Relaxed structures: InGaB2As4

Films of InGaB2As4 with (010) faces were cut to different thicknesses. Each has the bulk's composition, and bare surfaces. Indices refer to the conventional cell of the ordered crystal (Cm). The in-plane lattice was held at the bulk's, and all atoms relaxed.

InGaB2As4 (P1), relaxed in HSE06:
8
Lattice="-6.1666 -1.8536 -0.0426 -6.1666 1.8536 -0.0427 1.0773 0.0002 -6.5944" pbc="T T T"
B -11.249 0 -6.543
As -9.178 0 -6.116
B -2.334 0 -5.092
As -0.255 0.001 -4.87
In -5.668 0.001 -3.34
As -3.105 0 -3.132
Ga -8.92 0 -1.654
As -6.588 0 -0.939

The (010) surface of InGaB2As4 (P1), 3.7 Å film, relaxed in HSE06:
16
Lattice="6.681 -0.002 0 -1.9048 12.1833 0 0 0 14.8489" pbc="T T F"
As 1.844 9.592 5.927
As 0.968 0.937 6.061
As 3.917 7.041 6.529
In 1.28 11.973 6.762
As 5.655 4.17 6.944
B 3.514 9.004 6.951
B 6.4 0.04 7.332
Ga 1.015 2.922 7.416
Ga 0.062 9.014 7.432
B 5.447 6.131 7.517
B 4.467 2.912 7.897
As 4.703 10.262 7.905
In 2.233 5.882 8.086
As 4.869 0.949 8.319
As 0.015 7.028 8.787
As 2.797 3.5 8.921

The (010) surface of InGaB2As4 (P1), 3.7 Å film, relaxed in PBEsol:
16
Lattice="6.6647 -0.0045 0 -1.9047 12.1521 0 0 0 14.8489" pbc="T T F"
As 1.845 9.563 5.916
As 0.965 0.942 6.065
As 3.906 7.021 6.516
In 1.265 11.93 6.785
As 5.641 4.162 6.95
B 3.501 8.973 6.951
B 6.382 0.041 7.335
Ga 1.012 2.918 7.431
Ga 0.06 8.994 7.417
B 5.429 6.117 7.514
B 4.453 2.897 7.898
As 4.688 10.238 7.899
In 2.217 5.854 8.063
As 4.858 0.944 8.332
As 0.013 7.018 8.783
As 2.798 3.487 8.933

The (010) surface of InGaB2As4 (P1), 3.7 Å film, relaxed in r2SCAN:
16
Lattice="6.6859 -0.0062 0 -1.9138 12.2108 0 0 0 14.8489" pbc="T T F"
As 1.836 9.614 5.944
As 0.968 0.94 6.078
As 3.917 7.054 6.517
In 1.269 11.997 6.784
As 5.66 4.172 6.946
B 3.513 9.015 6.951
B 6.405 0.034 7.345
Ga 1.015 2.937 7.406
Ga 0.058 9.043 7.442
B 5.448 6.14 7.503
B 4.469 2.909 7.897
As 4.703 10.277 7.903
In 2.226 5.891 8.064
As 4.874 0.949 8.332
As 0.011 7.045 8.77
As 2.793 3.509 8.904

The (010) surface of InGaB2As4 (P1), 5.5 Å film, relaxed in HSE06:
24
Lattice="6.681 -0.002 0 -1.9048 12.1833 0 0 0 16.6959" pbc="T T F"
As 3.963 7.146 6.162
As 1.782 9.522 6.205
As 0.683 0.526 6.367
As 5.375 4.065 6.485
In 1.302 12.049 6.62
Ga 0.838 2.916 6.788
B 3.617 9.018 6.945
B 5.482 6.07 6.969
B 6.658 0.091 8.348
As 4.803 1.086 8.348
B 4.727 3.204 8.348
As 2.636 3.663 8.348
In 2.684 6.249 8.348
As 0.088 6.844 8.348
Ga 0.445 9.276 8.348
As 4.705 10.094 8.348
B 5.482 6.07 9.726
B 3.617 9.018 9.75
Ga 0.838 2.916 9.907
In 1.302 12.049 10.076
As 5.376 4.065 10.21
As 0.682 0.526 10.329
As 3.963 7.146 10.534
As 1.782 9.522 10.491

The (010) surface of InGaB2As4 (P1), 5.5 Å film, relaxed in PBEsol:
24
Lattice="6.6647 -0.0045 0 -1.9047 12.1521 0 0 0 16.6959" pbc="T T F"
As 3.976 7.139 6.152
As 1.776 9.47 6.214
As 0.64 0.513 6.368
As 5.351 4.063 6.488
In 1.263 12.003 6.636
Ga 0.819 2.903 6.809
B 5.472 6.055 6.993
B 3.607 8.989 6.965
B 6.64 0.088 8.347
As 4.784 1.087 8.347
B 4.738 3.197 8.347
As 2.638 3.66 8.347
In 2.735 6.261 8.346
As 0.109 6.827 8.348
Ga 0.454 9.276 8.35
As 4.695 10.064 8.349
B 5.471 6.054 9.702
B 3.607 8.989 9.732
Ga 0.819 2.904 9.885
In 1.264 12.003 10.059
As 5.351 4.063 10.207
As 0.641 0.514 10.326
As 3.974 7.138 10.542
As 1.777 9.471 10.485

The (010) surface of InGaB2As4 (P1), 5.5 Å film, relaxed in r2SCAN:
24
Lattice="6.6859 -0.0062 0 -1.9138 12.2108 0 0 0 16.6959" pbc="T T F"
As 3.964 7.155 6.161
As 1.771 9.538 6.211
As 0.679 0.536 6.363
As 5.392 4.074 6.478
In 1.289 12.072 6.617
Ga 0.84 2.921 6.788
B 3.609 9.03 6.94
B 5.489 6.079 6.961
B 6.662 0.091 8.348
As 4.801 1.088 8.348
B 4.737 3.211 8.347
As 2.632 3.672 8.348
In 2.683 6.264 8.348
As 0.082 6.859 8.347
Ga 0.434 9.296 8.348
As 4.699 10.102 8.348
B 5.489 6.079 9.734
B 3.609 9.03 9.756
Ga 0.84 2.921 9.907
In 1.289 12.072 10.078
As 5.392 4.074 10.216
As 0.679 0.536 10.332
As 3.964 7.155 10.535
As 1.771 9.539 10.485

The (010) surface of InGaB2As4 (P1), 7.4 Å film, relaxed in HSE06:
32
Lattice="6.681 -0.002 0 -1.9048 12.1833 0 0 0 18.5428" pbc="T T F"
As 4.011 7.178 6.139
As 1.727 9.466 6.241
As 0.676 0.507 6.331
As 5.429 4.075 6.528
In 1.252 11.985 6.695
Ga 0.853 2.868 6.868
B 3.567 8.996 7
B 5.457 6.072 7.057
In 2.531 6.238 8.128
B 6.617 0.033 8.258
As 4.786 1.06 8.288
B 4.72 3.167 8.325
As 2.671 3.665 8.274
Ga 0.297 9.2 8.297
As 4.623 10.071 8.408
As -0.027 6.78 8.511
As 0.926 0.687 10.032
As 5.575 3.975 10.135
Ga 1.25 3.108 10.245
B 3.765 9.257 10.216
B 5.663 6.121 10.284
As 3.834 7.15 10.254
As 1.716 9.758 10.269
In 3.483 0.148 10.415
B 4.518 2.908 11.543
B 4.504 12.165 11.485
Ga -0.097 8.96 11.678
In 2.205 5.892 11.847
As 4.48 10.168 12.008
As -0.275 6.6 12.209
As 2.677 3.374 12.304
As 4.961 1.089 12.407

The (010) surface of InGaB2As4 (P1), 7.4 Å film, relaxed in PBEsol:
32
Lattice="6.6647 -0.0045 0 -1.9047 12.1521 0 0 0 18.5428" pbc="T T F"
As 4.018 7.174 6.117
As 0.65 0.488 6.346
As 1.713 9.408 6.276
As 5.414 4.073 6.522
In 1.222 11.931 6.747
Ga 0.838 2.851 6.89
B 3.557 8.963 7.02
B 5.443 6.062 7.051
In 2.537 6.246 8.108
As 2.679 3.664 8.248
B 6.601 0.021 8.274
As 4.781 1.061 8.297
B 4.722 3.162 8.315
Ga 0.291 9.194 8.338
As 4.601 10.042 8.423
As -0.03 6.765 8.509
As 0.923 0.689 10.033
As 5.552 3.964 10.12
Ga 1.244 3.118 10.205
As 3.829 7.137 10.245
B 3.769 9.237 10.227
B 5.648 6.095 10.268
As 1.727 9.741 10.294
In 3.489 0.171 10.435
B 4.51 2.888 11.522
B 4.491 12.139 11.491
Ga -0.114 8.927 11.652
In 2.174 5.854 11.796
As 4.462 10.15 12.019
As -0.302 6.563 12.195
As 2.665 3.332 12.267
As 4.969 1.098 12.428

The (010) surface of InGaB2As4 (P1), 7.4 Å film, relaxed in r2SCAN:
32
Lattice="6.6859 -0.0062 0 -1.9138 12.2108 0 0 0 18.5428" pbc="T T F"
As 4.012 7.187 6.136
As 1.716 9.484 6.243
As 0.678 0.516 6.33
As 5.443 4.082 6.533
In 1.242 12.009 6.694
Ga 0.858 2.875 6.869
B 3.561 9.011 6.99
B 5.462 6.083 7.054
In 2.53 6.248 8.121
B 6.619 0.029 8.255
As 4.784 1.058 8.29
B 4.719 3.171 8.327
As 2.664 3.67 8.277
Ga 0.289 9.221 8.296
As 4.619 10.085 8.392
As -0.027 6.797 8.506
As 0.93 0.692 10.036
Ga 1.246 3.115 10.247
As 5.577 3.981 10.15
B 3.763 9.276 10.216
B 5.662 6.135 10.288
As 3.827 7.164 10.253
As 1.708 9.776 10.265
In 3.487 0.143 10.421
B 4.505 12.188 11.488
B 4.518 2.906 11.553
Ga -0.1 8.98 11.672
In 2.199 5.903 11.848
As 4.485 10.187 12.011
As -0.28 6.621 12.214
As 2.673 3.379 12.3
As 4.969 1.081 12.406

The (010) surface of InGaB2As4 (P1), 9.2 Å film, relaxed in HSE06:
40
Lattice="6.681 -0.002 0 -1.9048 12.1833 0 0 0 20.3898" pbc="T T F"
As 4.004 7.177 6.118
As 1.755 9.467 6.194
As 0.665 0.471 6.436
As 5.388 4.047 6.566
In 1.262 11.975 6.656
Ga 0.813 2.835 6.887
B 5.427 6.052 7.034
B 3.578 8.997 6.999
In 2.529 6.217 8.116
As 4.776 1.068 8.231
As 2.629 3.642 8.273
Ga 0.32 9.182 8.256
B 6.586 0.024 8.376
B 4.68 3.171 8.386
As -0.021 6.774 8.445
As 4.639 10.063 8.428
In 3.364 0.113 10.195
As 0.824 0.628 10.195
Ga 1.155 3.072 10.195
As 5.51 3.975 10.195
B 5.679 6.116 10.195
As 3.84 7.13 10.195
B 3.777 9.224 10.195
As 1.72 9.727 10.195
As -0.021 6.774 11.944
B 6.586 0.024 12.013
B 4.68 3.171 12.004
As 4.639 10.063 11.961
As 2.629 3.642 12.117
Ga 0.32 9.182 12.134
As 4.776 1.068 12.159
In 2.529 6.217 12.274
B 5.427 6.052 13.355
B 3.578 8.997 13.39
Ga 0.813 2.835 13.503
In 1.262 11.975 13.733
As 5.388 4.047 13.823
As 0.665 0.471 13.953
As 1.755 9.467 14.195
As 4.004 7.177 14.271

The (010) surface of InGaB2As4 (P1), 9.2 Å film, relaxed in PBEsol:
40
Lattice="6.6647 -0.0045 0 -1.9047 12.1521 0 0 0 20.3898" pbc="T T F"
As 4.006 7.164 6.106
As 1.755 9.419 6.212
As 0.636 0.456 6.454
As 5.359 4.038 6.578
In 1.231 11.923 6.701
Ga 0.791 2.821 6.931
B 5.407 6.032 7.04
B 3.568 8.962 7.015
In 2.538 6.22 8.111
As 4.767 1.073 8.235
As 2.632 3.64 8.267
Ga 0.318 9.17 8.267
B 6.564 0.018 8.39
B 4.676 3.168 8.4
As -0.022 6.756 8.445
As 4.623 10.038 8.433
In 3.35 0.112 10.195
As 0.809 0.625 10.195
Ga 1.16 3.073 10.195
As 5.504 3.967 10.195
B 5.674 6.097 10.195
As 3.84 7.117 10.195
B 3.778 9.203 10.195
As 1.729 9.695 10.195
As -0.022 6.756 11.944
B 6.564 0.018 11.999
B 4.676 3.168 11.99
As 4.623 10.038 11.957
As 2.632 3.64 12.122
Ga 0.318 9.17 12.123
As 4.767 1.073 12.154
In 2.538 6.22 12.278
B 5.407 6.032 13.35
B 3.568 8.963 13.374
Ga 0.791 2.821 13.459
In 1.231 11.924 13.688
As 5.359 4.037 13.811
As 0.636 0.456 13.935
As 1.754 9.419 14.178
As 4.006 7.164 14.283

The (010) surface of InGaB2As4 (P1), 9.2 Å film, relaxed in r2SCAN:
40
Lattice="6.6859 -0.0062 0 -1.9138 12.2108 0 0 0 20.3898" pbc="T T F"
As 4.005 7.182 6.115
As 1.746 9.483 6.2
As 0.666 0.481 6.427
As 5.397 4.054 6.562
In 1.252 11.997 6.652
Ga 0.813 2.844 6.883
B 5.434 6.059 7.026
B 3.571 9.006 6.99
In 2.527 6.227 8.111
As 4.777 1.07 8.229
As 2.622 3.65 8.268
Ga 0.313 9.201 8.258
B 6.59 0.023 8.37
B 4.678 3.177 8.382
As -0.022 6.789 8.44
As 4.636 10.081 8.417
In 3.37 0.112 10.195
As 0.825 0.631 10.195
Ga 1.158 3.076 10.195
As 5.521 3.979 10.195
B 5.678 6.128 10.195
As 3.832 7.143 10.195
B 3.773 9.244 10.195
As 1.712 9.751 10.195
As -0.022 6.789 11.95
B 6.59 0.023 12.019
B 4.678 3.177 12.008
As 4.636 10.081 11.972
As 2.622 3.65 12.121
Ga 0.313 9.201 12.131
As 4.777 1.07 12.16
In 2.527 6.227 12.278
B 5.434 6.059 13.363
B 3.571 9.006 13.4
Ga 0.813 2.844 13.507
In 1.252 11.997 13.737
As 5.397 4.054 13.827
As 0.666 0.481 13.962
As 1.746 9.483 14.19
As 4.005 7.182 14.275
